Relaxed structures: CoNi3Si8

A uniaxial stress strained CoNi3Si8 along [001]. Positive strain is tensile. Indices refer to the conventional cell of the ordered crystal (Pmmm). On the cubic axes of the simpler crystal in which Co and Ni aren't told apart, [001] is of the type <110>. The atoms and the rest of the lattice relaxed, so that the only stress is the imposed one.

CoNi3Si8 (Pmmm), +1.2% uniaxial strain along [001], relaxed in PBEsol (VASP):
{"group": "Pmmm", "cell": {"a": 3.793, "b": 5.301, "c": 7.675}, "sites": [["Co", "1c", 0, 0, 0.5], ["Ni", "1a", 0, 0, 0], ["Ni", "2t", 0.5, 0.5, 0.2481], ["Si", "2o", 0.5, 0.2503, 0], ["Si", "2p", 0.5, 0.2487, 0.5], ["Si", "4u", 0, 0.2471, 0.2535]]}

CoNi3Si8 (Pmmm), +2.4% uniaxial strain along [001], relaxed in PBEsol (VASP):
{"group": "Pmmm", "cell": {"a": 3.791, "b": 5.268, "c": 7.766}, "sites": [["Co", "1c", 0, 0, 0.5], ["Ni", "1a", 0, 0, 0], ["Ni", "2t", 0.5, 0.5, 0.2479], ["Si", "2o", 0.5, 0.2518, 0], ["Si", "2p", 0.5, 0.2504, 0.5], ["Si", "4u", 0, 0.2458, 0.2536]]}

CoNi3Si8 (Pmmm), +3.6% uniaxial strain along [001], relaxed in PBEsol (VASP):
{"group": "Pmmm", "cell": {"a": 3.787, "b": 5.242, "c": 7.857}, "sites": [["Co", "1c", 0, 0, 0.5], ["Ni", "1a", 0, 0, 0], ["Ni", "2t", 0.5, 0.5, 0.2476], ["Si", "2o", 0.5, 0.2531, 0], ["Si", "2p", 0.5, 0.2519, 0.5], ["Si", "4u", 0, 0.2447, 0.2538]]}

CoNi3Si8 (Pmmm), +3.6% uniaxial strain along [001], other dimensions held, relaxed in PBEsol (VASP):
{"group": "Pmmm", "cell": {"a": 3.793, "b": 5.34, "c": 7.857}, "sites": [["Co", "1c", 0, 0, 0.5], ["Ni", "1a", 0, 0, 0], ["Ni", "2t", 0.5, 0.5, 0.248], ["Si", "2o", 0.5, 0.253, 0], ["Si", "2p", 0.5, 0.2512, 0.5], ["Si", "4u", 0, 0.2445, 0.2538]]}
